Computed properties of N2S7 (P-1)

This crystal was modelled from P2S7 (P-1) by replacing P by N.

Structure relaxed by r2SCAN+D3(BJ) in the program VASP. Also run on that structure: the hybrid HSE06+D3(BJ) (VASP).

Computing times, on virtual CPUs of a shared Intel Xeon server
Method | k-points | One run
r2SCAN+D3(BJ) (VASP) | 4×4×3 | not given
r2SCAN+D3(BJ) (GPAW) | 4×4×3 | 53 min on 8 CPUs
PBE0 (VASP) | 3×2×1 | not given
HSE06+D3(BJ) (VASP) | 3×2×1 | not given
One run is the wall time to compute the 18-atom cell from scratch, at fixed geometry with those k-points, plus any analysis of its bands, orbitals and charges, which differs between methods.

An atom moved by 1.4 Å as the cell relaxed, so its bonds may not be those that it was built with. The cell's proportions changed by 24% as it relaxed. The formation energy's elemental references include the S8 molecule.

The crystal is triclinic (P-1). Its primitive cell in POSCAR format:
N2S7
1.0
6.0507 -0.4008 -0.071
0.0095 6.1629 -0.3267
0.1144 0.8242 10.1356
N S
4 14
Direct
0.0007 0.2471 0.0711
0.9993 0.7529 0.9289
0.437 0.266 0.5819
0.563 0.734 0.4181
0.1428 0.7236 0.0738
0.8572 0.2764 0.9262
0.1432 0.7502 0.7761
0.8568 0.2498 0.2239
0.3461 0.2623 0.7424
0.6539 0.7377 0.2576
0.2395 0.4122 0.0783
0.7605 0.5878 0.9217
0.2623 0.3397 0.4581
0.7377 0.6603 0.5419
0.2879 0.6715 0.453
0.7121 0.3285 0.547
0.409 0.9541 0.8047
0.591 0.0459 0.1953

Property | Method and value
Band gap (eV) | r2SCAN+D3(BJ) gives 2.06, HSE06+D3(BJ) gives 3.01
Formation energy (eV/atom) | r2SCAN+D3(BJ) gives 0.253
Volume per atom (Å³) | r2SCAN+D3(BJ) gives 21.09
Harmonic-mean electron mass (m_e) | r2SCAN+D3(BJ) gives 1.694

In r2SCAN+D3(BJ) the gap is nearly direct; the valence edge is mainly S p; the conduction edge is mainly S p. The machine-learned potential PET-OMAD-S+D3(BJ) has no result, as it relaxes the crystal to another structure.

In r2SCAN+D3(BJ) it is unstable against its elements.